NaSrCO3F (P-6m2)

NaSrCO3F was built from KSrCO3F (P-6m2) by replacing K by Na.

We optimised the atoms and lattice with plane-wave r2SCAN in VASP, keeping the symmetry. We then ran the hybrid HSE06@PBE (GPAW) on the result. For comparison we relaxed it with PBEsol (VASP) and the machine-learned potential SevenNet-l3i5.

Computing times, on virtual CPUs of a shared Intel Xeon server
Method | k-points | One run
r2SCAN (VASP) | 5×5×5 | not given
r2SCAN (GPAW) | 5×5×5 | 98 s on 2 CPUs
PBEsol (VASP) | 5×5×5 | not given
MS2 (GPAW) | 5×5×5 | 1.8 min on 2 CPUs
HSE06@PBE (GPAW) | 3×3×3 | 39 s on 2 CPUs
SevenNet-l3i5 | n/a | under 1 s on 1 CPU
One run is the wall time to compute the 7-atom cell from scratch, at fixed geometry with those k-points, plus any analysis of its bands, orbitals and charges, which differs between methods.

A machine-learned potential finds that this structure, once disturbed, distorts and gains at least 51 meV per atom. The formation energy's elemental references include diamond-cubic C.

Property | r2SCAN | HSE06@PBE | PBEsol | SevenNet-l3i5
Band gap (eV) | 4.16 | 5.32 | 3.55 | n/a
Formation energy (eV/atom) | −2.511 | n/a | −2.384 | −2.351
Volume per atom (Å³) | 15.41 | n/a | 15.28 | 15.96
Harmonic-mean electron mass (m_e) | 0.664 | n/a | 0.669 | n/a
Mean electronic permittivity | n/a | n/a | 2.31 | n/a
Highest TO phonon at Γ (cm⁻¹) | n/a | n/a | 1419 | 1376

In r2SCAN the gap is direct; the valence edge is mainly O p; the conduction edge is mainly Na s and O s.

At 0 K, PBEsol finds it unstable, with imaginary vibration at the zone centre (down to 116i cm⁻¹).

The crystal is hexagonal (P-6m2). Its primitive cell in POSCAR format:
NaSrCO3F
1.0
5.1957 0 0
-2.5979 4.4996 0
0 0 4.6126
C O F Na Sr
1 3 1 1 1
Direct
0 0 0.5
0.8559 0.7118 0.5
0.8559 0.1441 0.5
0.2882 0.1441 0.5
0.3333 0.6667 0
0.6667 0.3333 0
0.3333 0.6667 0.5

Sr has 2 F at 2.31 and 6 O at 2.61 Å; C has 3 O at 1.30 Å.